Relaxed structures: ZnIn2GeO6

In ZnIn2GeO6, every Ge atom was replaced by Si, Sn or Hf. Each began in the structure of ZnIn2GeO6, and the atoms and the lattice relaxed within its symmetry.

ZnIn2SnO6 (R-3), held on the lattice of ZnIn2GeO6, relaxed in PBE (VASP):
{"group": "R-3", "cell": {"a": 5.421, "c": 13.693}, "sites": [["In", "6c", 0, 0, 0.2211], ["O", "18f", 0.0154, 0.3829, 0.7553], ["Sn", "3a", 0, 0, 0], ["Zn", "3b", 0, 0, 0.5]]}
